Ti3MoN2 (Imma)

Ti3MoN2 was modelled from Ti2N (P42/mnm) by replacing 25% of the Ti by Hf in an ordered pattern, then replacing Hf by Mo.

How was it computed?
The geometry is from r2SCAN (500 eV cutoff) under symmetry constraints. Values from the hybrid HSE12+SOC and the machine-learned potential MACE-MPA-0 follow a separate relaxation.

Computing times, on virtual CPUs of a shared AMD EPYC server
Method | k-points | One run
r2SCAN | 7×7×7 | 60 s on 1 CPU
HSE12+SOC | 7×7×7 | 12 min on 16 CPUs
MACE-MPA-0 | n/a | under 1 s on 1 CPU
One run is the wall time to compute the 12-atom cell from scratch, at fixed geometry with those k-points, plus any analysis of its bands, orbitals and charges, which differs between methods.

A machine-learned potential finds that this structure, once disturbed, distorts and gains at least 28 meV per atom. HSE12+SOC tends to make a metal's bands too wide and its moments too large, so a GGA is often nearer to measurement. HSE12 is a refit of the screened hybrid HSE06, with more exact exchange. The density of states is a broadened average over interpolated bands, and can be 20% or more from the value at the Fermi level itself.

Where are the atoms?
The crystal is orthorhombic (Imma). Its primitive cell in POSCAR format:
Ti3MoN2
1.0
4.9306 0.0224 3.0152
0.0224 4.9306 3.0152
-4.9306 -0.0224 3.0152
N Mo Ti
4 2 6
Direct
0 0.9936 0.0064
0.5 0.0064 0.4936
0.25 0.5 0.75
0.75 0.5 0.25
0 0.2871 0.7129
0.5 0.7129 0.7871
0.5 0.2966 0.2034
0 0.7034 0.2966
0.9552 0.7948 0.75
0.4552 0.7948 0.25
0.5448 0.2052 0.75
0.0448 0.2052 0.25

What does the calculation predict?
Property | r2SCAN | HSE12+SOC | MACE-MPA-0
Formation energy (eV/atom) | −1.197 | n/a | −1.135
Volume per atom (Å³) | 12.22 | 11.95 | 12.25
Bulk modulus (GPa) | n/a | n/a | 232
Density of states within 0.4 eV of E_F (states/eV per atom) | 0.62 | 0.40 | n/a
Highest phonon at Γ (cm⁻¹) | 664 | n/a | 566

It has no band gap in r2SCAN, and the states at the Fermi level are mainly Ti d and Mo d. It has none in HSE12+SOC either.

What is known of its stability?
At 0 K, r2SCAN finds it unstable, with imaginary vibration at the zone centre (down to 35i cm⁻¹).